VNiCu (Imm2)

This crystal was derived from VNiAg (Imm2; itself made from VNi2 by substitution) by replacing Ag by Cu.

How was it computed?
Structure relaxed by PBEsol in the program VASP. Relaxed separately: the machine-learned potential PET-OMat-S and PBE (our DFT code).

Computing times, on virtual CPUs of a shared Intel Xeon (Granite Rapids) server
Method | k-points | One run
PBEsol (VASP) | 13×13×13 | not given
PBE (our DFT code) | 13×13×13 | 63 s on 1 CPU
PET-OMat-S | n/a | under 1 s on 1 CPU
One run is the wall time to compute the 3-atom cell from scratch, at fixed geometry with those k-points, plus any analysis of its bands, orbitals and charges, which differs between methods.

The density of states is a broadened average over interpolated bands, and can be 20% or more from the value at the Fermi level itself. The properties listed below are for a state with no moment on Ni. The Fermi velocity is from interpolated bands, which at times puts it 10 to 20% too low.

Where are the atoms?
data_VNiCu
_symmetry_space_group_name_H-M 'Imm2'
_symmetry_Int_Tables_number 44
_cell_length_a 2.502
_cell_length_b 3.627
_cell_length_c 7.517
_cell_angle_alpha 90
_cell_angle_beta 90
_cell_angle_gamma 90
loop_
_atom_site_label
_atom_site_fract_x
_atom_site_fract_y
_atom_site_fract_z
V1 0 0 0.9983
Ni1 0 0 0.3326
Cu1 0 0 0.6691

What does the calculation predict?
Property | PBEsol | PET-OMat-S | PBE
Formation energy (eV/atom) | −0.094 | −0.070 | −0.087
Volume per atom (Å³) | 11.37 | 11.79 | 11.87
Bulk modulus (GPa) | n/a | 179 | n/a
Density of states at E_F (states/eV per atom) | 0.69 | n/a | 0.71
Mean Fermi velocity (10⁵ m/s) | 3.5 | n/a | 3.4

It has no band gap in PBEsol, and the states at the Fermi level are mainly V d and Ni d.

What is known of its stability?
At 0 K, PET-OMat-S finds no imaginary vibration in a supercell of 24 atoms.